Relaxed structures: In2Te3

The amount of Au in In2Te3 was varied, by putting it in place of one In atom in cells of 35, 20 and 10 atoms. In each cell the atoms and the lattice relaxed.

In2Te3 (R-3m), relaxed in rVV10:
{"group": "R-3m", "cell": {"a": 4.386, "c": 29.035}, "sites": [["In", "6c", 0, 0, 0.4012], ["Te", "3a", 0, 0, 0], ["Te", "6c", 0, 0, 0.2127]]}

In2Te3 (R-3m), relaxed in r2SCAN+D3(BJ)-ATM:
{"group": "R-3m", "cell": {"a": 4.271, "c": 29.496}, "sites": [["In", "6c", 0, 0, 0.3997], ["Te", "3a", 0, 0, 0], ["Te", "6c", 0, 0, 0.2166]]}

Au substituting for In in In2Te3 (R-3m), 7.14% Au, relaxed in r2SCAN+D3(BJ):
{"group": "R3", "cell": {"a": 11.233, "c": 29.338}, "sites": [["Au", "3a", 0, 0, 0.8942], ["In", "3a", 0, 0, 0.6846], ["In", "9b", 0.0472, 0.2362, 0.3523], ["In", "9b", 0.0491, 0.2364, 0.5521], ["In", "9b", 0.1425, 0.7154, 0.885], ["In", "9b", 0.1452, 0.7135, 0.6851], ["Te", "3a", 0, 0, 0.071], ["Te", "3a", 0, 0, 0.2856], ["Te", "3a", 0, 0, 0.4994], ["Te", "9b", 0.0474, 0.2291, 0.9508], ["Te", "9b", 0.0485, 0.2398, 0.7354], ["Te", "9b", 0.0495, 0.2399, 0.1681], ["Te", "9b", 0.139, 0.7123, 0.0702], ["Te", "9b", 0.1474, 0.719, 0.2848], ["Te", "9b", 0.1568, 0.7115, 0.5047]]}

Au substituting for In in In2Te3 (R-3m), 7.14% Au, relaxed in rVV10:
{"group": "R3", "cell": {"a": 11.59, "c": 28.661}, "sites": [["Au", "3a", 0, 0, 0.1761], ["In", "3a", 0, 0, 0.9726], ["In", "9b", 0.0426, 0.2351, 0.6389], ["In", "9b", 0.0504, 0.2376, 0.8364], ["In", "9b", 0.1425, 0.7153, 0.1691], ["In", "9b", 0.1431, 0.7137, 0.9728], ["Te", "3a", 0, 0, 0.3603], ["Te", "3a", 0, 0, 0.5706], ["Te", "3a", 0, 0, 0.7821], ["Te", "9b", 0.0471, 0.2291, 0.2362], ["Te", "9b", 0.0475, 0.2396, 0.026], ["Te", "9b", 0.0491, 0.24, 0.4499], ["Te", "9b", 0.1367, 0.7079, 0.3606], ["Te", "9b", 0.1456, 0.7163, 0.571], ["Te", "9b", 0.154, 0.7113, 0.7852]]}

Au substituting for In in In2Te3 (R-3m), 7.14% Au, relaxed in r2SCAN+D3(BJ)-ATM:
{"group": "R3", "cell": {"a": 11.234, "c": 29.7}, "sites": [["Au", "3a", 0, 0, 0.8951], ["In", "3a", 0, 0, 0.6838], ["In", "9b", 0.048, 0.2358, 0.5524], ["In", "9b", 0.0499, 0.2368, 0.3522], ["In", "9b", 0.1425, 0.7152, 0.8855], ["In", "9b", 0.1465, 0.7134, 0.6847], ["Te", "3a", 0, 0, 0.0705], ["Te", "3a", 0, 0, 0.2859], ["Te", "3a", 0, 0, 0.5001], ["Te", "9b", 0.0472, 0.2277, 0.9506], ["Te", "9b", 0.0488, 0.2396, 0.7342], ["Te", "9b", 0.0493, 0.2396, 0.1689], ["Te", "9b", 0.1401, 0.7147, 0.0691], ["Te", "9b", 0.1485, 0.7208, 0.2847], ["Te", "9b", 0.1576, 0.7117, 0.5061]]}

Au substituting for In in In2Te3 (R-3m), 7.14% Au, relaxed in HSE06+D3(BJ):
{"group": "R3", "cell": {"a": 11.123, "c": 27.801}, "sites": [["Au", "3a", 0, 0, 0.8237], ["In", "3a", 0, 0, 0.0273], ["In", "9b", 0.0473, 0.8098, 0.6944], ["In", "9b", 0.0484, 0.8088, 0.4976], ["In", "9b", 0.1389, 0.4318, 0.0276], ["In", "9b", 0.1461, 0.429, 0.8303], ["Te", "3a", 0, 0, 0.2177], ["Te", "3a", 0, 0, 0.4292], ["Te", "3a", 0, 0, 0.6404], ["Te", "9b", 0.0397, 0.8022, 0.3063], ["Te", "9b", 0.0454, 0.8201, 0.8813], ["Te", "9b", 0.0492, 0.8122, 0.0955], ["Te", "9b", 0.1414, 0.4268, 0.6409], ["Te", "9b", 0.1424, 0.4267, 0.2166], ["Te", "9b", 0.1491, 0.4339, 0.43]]}

Au substituting for In in In2Te3 (R-3m), 12.5% Au, relaxed in r2SCAN+D3(BJ):
{"group": "R3m", "cell": {"a": 8.495, "c": 28.727}, "sites": [["Au", "3a", 0, 0, 0.3942], ["In", "3a", 0, 0, 0.6028], ["In", "9b", 0.1681, 0.3362, 0.9327], ["In", "9b", 0.1686, 0.3371, 0.7348], ["Te", "3a", 0, 0, 0.0003], ["Te", "3a", 0, 0, 0.2103], ["Te", "3a", 0, 0, 0.7856], ["Te", "9b", 0.0036, 0.5018, 0.2155], ["Te", "9b", 0.0129, 0.5064, 0.0024], ["Te", "9b", 0.176, 0.3521, 0.117]]}

Au substituting for In in In2Te3 (R-3m), 12.5% Au, relaxed in rVV10:
{"group": "R3m", "cell": {"a": 8.74, "c": 28.487}, "sites": [["Au", "3a", 0, 0, 0.3966], ["In", "3a", 0, 0, 0.603], ["In", "9b", 0.1685, 0.3369, 0.7355], ["In", "9b", 0.1685, 0.337, 0.9312], ["Te", "3a", 0, 0, 0.2053], ["Te", "3a", 0, 0, 0.7885], ["Te", "3a", 0, 0, 0.9998], ["Te", "9b", 0.0051, 0.5026, 0.2126], ["Te", "9b", 0.0156, 0.5078, 0.0028], ["Te", "9b", 0.1753, 0.3505, 0.1202]]}

Au substituting for In in In2Te3 (R-3m), 12.5% Au, relaxed in r2SCAN+D3(BJ)-ATM:
{"group": "R3m", "cell": {"a": 8.501, "c": 28.915}, "sites": [["Au", "3a", 0, 0, 0.1063], ["In", "3a", 0, 0, 0.8973], ["In", "9b", 0.0027, 0.5014, 0.9004], ["In", "9b", 0.0037, 0.5018, 0.0987], ["Te", "3a", 0, 0, 0.2888], ["Te", "3a", 0, 0, 0.4997], ["Te", "3a", 0, 0, 0.7149], ["Te", "9b", 0.0193, 0.5097, 0.717], ["Te", "9b", 0.1683, 0.3366, 0.6173], ["Te", "9b", 0.1731, 0.3462, 0.8309]]}

Au substituting for In in In2Te3 (R-3m), 12.5% Au, relaxed in HSE06+D3(BJ):
{"group": "R3m", "cell": {"a": 8.385, "c": 27.607}, "sites": [["Au", "3a", 0, 0, 0.1037], ["In", "3a", 0, 0, 0.897], ["In", "9b", 0.0037, 0.5019, 0.902], ["In", "9b", 0.004, 0.502, 0.0977], ["Te", "3a", 0, 0, 0.2941], ["Te", "3a", 0, 0, 0.5002], ["Te", "3a", 0, 0, 0.7116], ["Te", "9b", 0.0164, 0.5082, 0.7131], ["Te", "9b", 0.169, 0.3381, 0.6207], ["Te", "9b", 0.173, 0.346, 0.831]]}

Au substituting for In in In2Te3 (R-3m), 25% Au, relaxed in r2SCAN+D3(BJ):
10
Lattice="2.1172 3.6671 0 -2.1172 3.6671 0 2.1172 -1.2224 18.7928" pbc="T T T"
Te 2.117 3.667 0.45
Au 0 2.445 1.988
Te 0 4.889 3.384
Te 2.117 3.667 5.652
In 0 2.445 7.297
Te 0 4.889 9.116
In 2.117 3.667 11.153
Te 0 2.445 12.635
Te 2.117 1.222 15.7
In 2.117 3.667 17.192

Au substituting for In in In2Te3 (R-3m), 25% Au, relaxed in rVV10:
10
Lattice="2.173 3.7638 0 -2.173 3.7638 0 2.173 -1.2546 18.8275" pbc="T T T"
Te 2.173 3.764 0.407
Au 0 2.509 1.949
Te 0 5.018 3.391
Te 2.173 3.764 5.647
In 0 2.509 7.356
Te 0 5.018 9.201
In 2.173 3.764 11.271
Te 0 2.509 12.796
Te 2.173 1.255 15.587
In 2.173 3.764 17.12

Au substituting for In in In2Te3 (R-3m), 25% Au, relaxed in r2SCAN+D3(BJ)-ATM:
10
Lattice="2.1202 3.6722 0 -2.1202 3.6722 0 2.1202 -1.2241 18.8571" pbc="T T T"
Te 2.12 3.672 0.46
Au 0 2.448 1.998
Te 0 4.896 3.394
Te 2.12 3.672 5.673
In 0 2.448 7.32
Te 0 4.896 9.141
In 2.12 3.672 11.184
Te 0 2.448 12.664
Te 2.12 1.224 15.766
In 2.12 3.672 17.256

Au substituting for In in In2Te3 (R-3m), 25% Au, relaxed in HSE06+D3(BJ):
10
Lattice="2.0875 3.6156 0 -2.0875 3.6156 0 2.0875 -1.2052 18.1841" pbc="T T T"
Te 2.087 3.616 0.384
Au 0 2.41 1.895
Te 0 4.821 3.28
Te 2.087 3.616 5.449
In 0 2.41 7.078
Te 0 4.821 8.879
In 2.087 3.616 10.87
Te 0 2.41 12.351
Te 2.087 1.205 15.075
In 2.087 3.616 16.569
